Relaxed structures: WCo

Films of WCo with (10-10) faces were cut to different thicknesses. Each has the bulk's composition, and bare surfaces. The in-plane lattice was held at the bulk's, and all atoms relaxed.

WCo (P63/mmc), relaxed in r2SCAN:
{"group": "P6_3/mmc", "cell": {"a": 4.797, "c": 7.74}, "sites": [["Co", "6h", 0.1745, 0.3491, 0.75], ["W", "2a", 0, 0, 0], ["W", "4f", "1/3", "2/3", 0.0758]]}

WCo (P63/mmc), relaxed in PBEsol:
{"group": "P6_3/mmc", "cell": {"a": 4.775, "c": 7.739}, "sites": [["Co", "6h", 0.1744, 0.3489, 0.75], ["W", "2a", 0, 0, 0], ["W", "4f", "1/3", "2/3", 0.0757]]}

The (10-10) surface of WCo (P63/mmc), 4.1 Å film, relaxed in r2SCAN:
12
Lattice="4.797 0 0 0 7.7397 0 0 0 15.8855" pbc="T T F"
Co 2.399 1.935 6.566
W 0 0.576 6.815
W 0 3.294 6.815
Co 1.129 5.805 7.224
Co 3.668 5.805 7.224
W 2.399 0 7.943
W 2.399 3.87 7.943
Co 1.129 1.935 8.661
Co 3.668 1.935 8.661
W 0 4.446 9.07
W 0 7.164 9.07
Co 2.399 5.805 9.32

The (10-10) surface of WCo (P63/mmc), 4.1 Å film, relaxed in PBEsol:
12
Lattice="4.7755 0 0 0 7.7384 0 0 0 15.8855" pbc="T T F"
Co 2.388 1.935 6.564
W 0 0.588 6.815
W 0 3.281 6.815
Co 1.126 5.804 7.224
Co 3.649 5.804 7.224
W 2.388 0 7.943
W 2.388 3.869 7.943
Co 1.126 1.935 8.662
Co 3.649 1.935 8.662
W 0 4.457 9.07
W 0 7.151 9.07
Co 2.388 5.804 9.321

The (10-10) surface of WCo (P63/mmc), 8.3 Å film, relaxed in r2SCAN:
24
Lattice="4.797 0 0 0 7.7397 0 0 0 20.0209" pbc="T T F"
Co 2.399 1.935 6.515
W 0 0.617 6.79
W 0 3.253 6.79
Co 1.074 5.805 7.272
Co 3.723 5.805 7.272
W 2.399 3.919 7.838
W 2.399 7.69 7.838
Co 1.17 1.935 8.667
Co 3.627 1.935 8.667
W 0 4.408 9.326
W 0 7.202 9.326
Co 2.399 5.805 9.373
Co 0 1.935 10.648
W 2.399 0.538 10.695
W 2.399 3.332 10.695
Co 1.228 5.805 11.354
Co 3.569 5.805 11.354
W 0 0.049 12.182
W 0 3.821 12.182
Co 1.324 1.935 12.749
Co 3.473 1.935 12.749
W 2.399 4.487 13.231
W 2.399 7.123 13.231
Co 0 5.805 13.506

The (10-10) surface of WCo (P63/mmc), 8.3 Å film, relaxed in PBEsol:
24
Lattice="4.7755 0 0 0 7.7384 0 0 0 20.0209" pbc="T T F"
Co 2.388 1.935 6.525
W 0 0.615 6.806
W 0 3.254 6.806
Co 1.078 5.804 7.286
Co 3.698 5.804 7.286
W 2.388 3.915 7.858
W 2.388 7.693 7.858
Co 1.165 1.935 8.67
Co 3.611 1.935 8.67
W 0 4.402 9.325
W 0 7.205 9.325
Co 2.388 5.804 9.375
Co 0 1.935 10.646
W 2.388 0.533 10.696
W 2.388 3.336 10.696
Co 1.223 5.804 11.351
Co 3.552 5.804 11.351
W 0 0.046 12.163
W 0 3.824 12.163
Co 1.31 1.935 12.735
Co 3.466 1.935 12.735
W 2.388 4.484 13.215
W 2.388 7.123 13.215
Co 0 5.804 13.496

The (10-10) surface of WCo (P63/mmc), 12.4 Å film, relaxed in r2SCAN:
36
Lattice="4.797 0 0 0 7.7397 0 0 0 24.1564" pbc="T T F"
Co 2.399 1.935 6.505
W 0 0.612 6.781
W 0 3.258 6.781
Co 1.076 5.805 7.265
Co 3.721 5.805 7.265
W 2.399 3.92 7.825
W 2.399 7.689 7.825
Co 1.176 1.935 8.654
Co 3.621 1.935 8.654
W 0 4.417 9.316
W 0 7.193 9.316
Co 2.399 5.805 9.365
Co 0 1.935 10.615
W 2.399 0.574 10.697
W 2.399 3.296 10.697
Co 1.264 5.805 11.364
Co 3.533 5.805 11.364
W 0 0 12.078
W 0 3.87 12.078
Co 1.264 1.935 12.793
Co 3.533 1.935 12.793
W 2.399 4.443 13.46
Co 0 5.805 13.541
W 2.399 7.166 13.46
W 0 0.547 14.84
Co 2.399 1.935 14.791
W 0 3.323 14.84
Co 1.176 5.805 15.502
Co 3.621 5.805 15.502
W 2.399 0.05 16.332
W 2.399 3.819 16.332
Co 1.076 1.935 16.891
Co 3.721 1.935 16.891
W 0 4.482 17.376
W 0 7.127 17.376
Co 2.399 5.805 17.652

The (10-10) surface of WCo (P63/mmc), 12.4 Å film, relaxed in PBEsol:
36
Lattice="4.7755 0 0 0 7.7384 0 0 0 24.1564" pbc="T T F"
Co 2.388 1.935 6.525
W 0 0.61 6.808
W 0 3.259 6.808
Co 1.078 5.804 7.288
Co 3.698 5.804 7.288
W 2.388 3.917 7.857
W 2.388 7.691 7.857
Co 1.17 1.935 8.666
Co 3.605 1.935 8.666
W 0 4.412 9.33
W 0 7.196 9.33
Co 2.388 5.804 9.379
Co 0 1.935 10.623
W 2.388 0.572 10.71
W 2.388 3.297 10.71
Co 1.256 5.804 11.368
Co 3.519 5.804 11.368
W 0 0 12.078
W 0 3.869 12.078
Co 1.256 1.935 12.788
Co 3.519 1.935 12.788
W 2.388 4.441 13.447
W 2.388 7.166 13.447
Co 0 5.804 13.533
W 0 0.542 14.826
Co 2.388 1.935 14.778
W 0 3.327 14.826
Co 1.17 5.804 15.49
Co 3.605 5.804 15.49
W 2.388 0.048 16.299
W 2.388 3.821 16.299
Co 1.078 1.935 16.869
Co 3.698 1.935 16.869
W 0 4.48 17.348
W 0 7.128 17.348
Co 2.388 5.804 17.632
